Relaxed structures: Ge5Si

In Ge5Si, every Ge atom was replaced by C or Sn. Each began in the structure of Ge5Si, and the atoms and the lattice relaxed within its symmetry.

Ge5Si (P3m1), relaxed in r2SCAN (VASP):
{"group": "P3m1", "cell": {"a": 3.982, "c": 9.746}, "sites": [["Ge", "1a", 0, 0, 0.7538], ["Ge", "1b", "1/3", "2/3", 0.4168], ["Ge", "1b", "1/3", "2/3", 0.6684], ["Ge", "1c", "2/3", "1/3", 0.0792], ["Ge", "1c", "2/3", "1/3", 0.3318], ["Si", "1a", 0, 0, 0]]}

C5Si (P3m1), relaxed in r2SCAN (VASP):
{"group": "P3m1", "cell": {"a": 2.726, "c": 6.744}, "sites": [["C", "1a", 0, 0, 0.7224], ["C", "1b", "1/3", "2/3", 0.4196], ["C", "1b", "1/3", "2/3", 0.6465], ["C", "1c", "2/3", "1/3", 0.1152], ["C", "1c", "2/3", "1/3", 0.3428], ["Si", "1a", 0, 0, 0.0034]]}

C5Si (P3m1), relaxed in PBE (CP2K):
{"group": "P3m1", "cell": {"a": 2.733, "c": 6.775}, "sites": [["C", "1a", 0, 0, 0.722], ["C", "1b", "1/3", "2/3", 0.4195], ["C", "1b", "1/3", "2/3", 0.6466], ["C", "1c", "2/3", "1/3", 0.1158], ["C", "1c", "2/3", "1/3", 0.343], ["Si", "1a", 0, 0, 0.003]]}

Sn5Si (P3m1), relaxed in r2SCAN (VASP):
{"group": "P3m1", "cell": {"a": 4.512, "c": 11.077}, "sites": [["Si", "1a", 0, 0, 0.9998], ["Sn", "1a", 0, 0, 0.7646], ["Sn", "1b", "1/3", "2/3", 0.4177], ["Sn", "1b", "1/3", "2/3", 0.6728], ["Sn", "1c", "2/3", "1/3", 0.0691], ["Sn", "1c", "2/3", "1/3", 0.3259]]}

Sn5Si (P3m1), relaxed in PBEsol (GPAW):
{"group": "P3m1", "cell": {"a": 4.485, "c": 11.015}, "sites": [["Si", "1a", 0, 0, 0.0003], ["Sn", "1a", 0, 0, 0.7647], ["Sn", "1b", "1/3", "2/3", 0.4177], ["Sn", "1b", "1/3", "2/3", 0.6726], ["Sn", "1c", "2/3", "1/3", 0.0691], ["Sn", "1c", "2/3", "1/3", 0.3257]]}

Sn5Si (P3m1), relaxed in PBE (CP2K):
{"group": "P3m1", "cell": {"a": 4.586, "c": 11.276}, "sites": [["Si", "1a", 0, 0, 0.9995], ["Sn", "1a", 0, 0, 0.765], ["Sn", "1b", "1/3", "2/3", 0.4176], ["Sn", "1b", "1/3", "2/3", 0.673], ["Sn", "1c", "2/3", "1/3", 0.0691], ["Sn", "1c", "2/3", "1/3", 0.3259]]}
